Cs3K3FeO4 (P63mc)

The starting structure is that of K6CdO4 (P63mc), with Cd replaced by Fe, and the K on one of its sites replaced by Cs.

VASP relaxed the atoms and the lattice in PBE+U, with PBE PAW potentials (O, K_sv, Fe_pv, Cs_sv), a 520 eV cutoff, Gaussian smearing of 0.05 eV, U = 5.3 eV on Fe d and 3×3×4 k-points along the computed cell's own vectors. r2SCAN was run once at that geometry, with no U, from the same starting spins. The spins are collinear and spin–orbit coupling is left out, so no moment has an orbital part. An atom's moment is the part within a sphere round it, so the atoms' moments needn't add up to the cell's. In a test, such moments on V to Ni lay typically 0.2 to 0.4 μB from measured ordered moments. In a test, a search of spin orders like the one below ended with antiparallel spins for three in four known antiferromagnets, and with parallel ones for seven in eight ferromagnets.

Computing times, on virtual CPUs of a shared server
Method | k-points | Work | Runs | Total CPU time
PBE+U (VASP) | 3×3×4 | 1 cell of 22 atoms, relaxed | 14 | 12 h
r2SCAN (VASP) | 3×3×4 | 1 cell of 22 atoms, fixed geometry | 1 | 2.3 h
A total includes any relaxation, mostly from another method's geometry, and further runs for band edges, spin states, other properties or references, whose cells and meshes can differ.

A machine-learned potential finds that the relaxed structure, once disturbed, distorts and gains about 104 meV per atom or more. The atoms moved far, or the cell changed much in shape, as it relaxed. So its bonds may not be those of the starting structure. The PBE+U formation energy is against the pure elements, each relaxed by the same method but with no U on Fe. It includes the fitted corrections of Wang et al. (2021) that the Materials Project uses: −0.687 eV for each O and −2.256 eV for each Fe. In a test on known compounds, such values lay typically 0.05 eV per atom from measured enthalpies, and over 0.18 in one case of ten. It doesn't show whether the crystal is stable against other compounds.

Net spin moment of the 22-atom cell: PBE+U gives 0.00 μB, r2SCAN gives 0.00 μB
Formation energy: PBE+U gives −1.291 eV/atom
Volume: PBE+U gives 29.29 Å³ per atom

In PBE+U the state given has antiparallel spins that cancel, and a gap at the computed k-points. Its spins started with sizes of 5 μB on Fe. The crystal was first relaxed from a start with parallel spins, and one other pattern of signs was then tried at that geometry. That lay 7 meV per atom of Fe below the first state, so it was relaxed in its turn and is the one given. The first had parallel spins, with a net moment of 9.49 μB for this cell. So small a difference leaves the true order open. The relaxation kept the symmetry of the atoms and their starting spins. Any distortions of under 0.02 Å were then averaged out.

The crystal is hexagonal (P63mc). Its 22-atom cell in extended XYZ format, in Å:
22
Lattice="10.6821 0 0 -5.341 9.2509 0 0 0 6.5204" pbc="T T T"
O 5.341 4.866 5.523
O -1.544 7.059 2.263
O 1.544 7.059 2.263
O 3.797 2.192 5.523
O 6.885 2.192 5.523
O 0 4.385 2.263
O 0 6.167 6.062
O 5.341 3.084 2.802
K -1.734 5.166 4.055
K 5.341 1.081 0.794
K 1.734 5.166 4.055
K 0 8.17 4.055
K 3.607 4.085 0.794
K 7.075 4.085 0.794
Fe 0 6.167 1.481
Fe 5.341 3.084 4.741
Cs 5.341 6.404 3.323
Cs -2.875 7.827 0.062
Cs 2.875 7.827 0.062
Cs 0 2.847 0.062
Cs 8.216 1.424 3.323
Cs 2.466 1.424 3.323

Spin moments in μB, in the same order of atoms:
PBE+U: −0.14 0.14 0.14 −0.14 −0.14 0.14 0.15 −0.15 0.00 0.00 0.00 0.00 0.00 0.00 4.14 −4.14 0.00 0.00 0.00 0.00 0.00 0.00
r2SCAN: −0.18 0.18 0.18 −0.18 −0.18 0.18 0.20 −0.20 0.00 0.00 0.00 0.00 0.00 0.00 3.91 −3.91 0.00 0.00 0.00 0.00 0.00 0.00